Relaxed structures: Ga3AlGeO8

One point defect at a time was put into Ga3AlGeO8: O vacancy (site 4 of 8); O vacancy (site 5 of 8); H interstitial. The perfect cell has 26 atoms. Its lattice was held, and the atoms relaxed.

Ga3AlGeO8 (Cm), relaxed in PBEsol (VASP):
{"group": "Cm", "cell": {"a": 12.155, "b": 2.998, "c": 9.353, "beta": 124.82}, "sites": [["Al", "2a", 0.4645, 0, 0.2863], ["Ga", "2a", 0.0362, 0.5, 0.7175], ["Ga", "2a", 0.2392, 0, 0.6358], ["Ga", "2a", 0.2601, 0.5, 0.3576], ["Ge", "2a", 0.4979, 0.5, 0.0011], ["O", "2a", 0.0576, 0.5, 0.9286], ["O", "2a", 0.1099, 0, 0.6958], ["O", "2a", 0.1413, 0.5, 0.4579], ["O", "2a", 0.1631, 0, 0.2133], ["O", "2a", 0.3376, 0.5, 0.7841], ["O", "2a", 0.3531, 0, 0.5353], ["O", "2a", 0.397, 0.5, 0.3056], ["O", "2a", 0.4429, 0, 0.0811]]}

A neutral O vacancy (site 4 of 8) in Ga3AlGeO8 (Cm), 26-atom cell, relaxed in PBEsol (VASP):
25
Lattice="0 -5.9955 0 6.0773 -1.4989 0.0147 0.718 1.4989 7.6795" pbc="T T T"
Ge 5.872 -4.662 0.164
O 4.994 -2.98 0.586
O 0.9 -2.97 1.656
O 0.727 0.042 1.652
Ga 4.293 -5.867 1.927
Ga 4.093 -2.904 2.211
O 3.166 -1.34 2.262
O 3.14 -4.456 2.363
Ga 1.254 -4.465 2.818
Ga 1.257 -1.457 2.788
O 5.39 -5.967 3.568
O 5.379 -2.975 3.591
O 1.467 -2.962 4.184
O 1.446 0.008 4.166
Ga 5.534 -4.501 4.919
Ga 5.539 -1.508 4.948
O 3.605 -1.534 5.346
O 3.592 -4.5 5.368
Al 2.655 -3.009 5.535
Al 2.705 -0.027 5.457
O 5.897 -5.998 6.116
O 5.901 -3.039 6.11
O 1.884 -0.087 7.029
O 1.761 -3.085 7.104
Ge 0.894 1.296 7.6

A neutral O vacancy (site 5 of 8) in Ga3AlGeO8 (Cm), 26-atom cell, relaxed in PBEsol (VASP):
25
Lattice="0 -5.9955 0 6.0773 -1.4989 0.0147 0.718 1.4989 7.6795" pbc="T T T"
Ge 0.061 -2.993 0.007
O 5.019 -5.997 0.559
O 5.018 -2.997 0.56
O 0.824 -2.991 1.694
O 0.836 -0.004 1.678
Ga 4.145 -5.997 2.175
Ga 4.152 -2.995 2.177
O 3.137 -4.493 2.329
O 3.134 -1.501 2.33
Ga 1.247 -4.512 2.831
Ga 1.25 -1.478 2.844
O 5.385 -6.016 3.597
O 5.379 -2.977 3.606
O 1.445 -2.999 4.187
Ga 5.535 -4.5 4.951
Ga 5.453 -1.495 4.985
O 3.58 -4.517 5.31
O 3.554 -1.482 5.325
Al 2.547 0.007 5.338
Al 2.678 -3.008 5.497
O 5.986 -6.001 6.042
O 5.955 -2.994 6.058
O 1.849 -0.004 7.017
O 1.863 -2.996 7.075
Ge 0.772 -4.502 7.672

A neutral H interstitial in Ga3AlGeO8 (Cm), 26-atom cell, relaxed in PBEsol (VASP):
27
Lattice="0 -5.9955 0 6.0773 -1.4989 0.0147 0.718 1.4989 7.6795" pbc="T T T"
Ge 0.13 -2.996 0.044
O 5.077 -6.012 0.603
O 5.086 -2.979 0.604
H 1.968 -6.007 1.167
O 1.086 -0.001 1.619
O 0.928 -2.999 1.735
Ga 4.243 -5.998 2.242
Ga 4.169 -2.993 2.195
O 3.18 -4.515 2.374
O 3.166 -1.479 2.383
Ga 1.331 -4.45 2.939
Ga 1.312 -1.546 2.935
O 5.504 -6.018 3.594
O 5.467 -2.978 3.578
O 1.537 -0.001 4.213
O 1.537 -2.997 4.271
Ga 5.602 -4.474 4.971
Ga 5.607 -1.519 4.966
O 3.681 -4.496 5.347
O 3.679 -1.499 5.371
Al 2.769 0 5.53
Al 2.783 -2.997 5.565
O 5.943 -5.994 6.037
O 6.018 -2.997 6.087
O 1.934 -3.027 7.116
O 1.93 0.031 7.095
Ge 0.717 -4.495 7.608
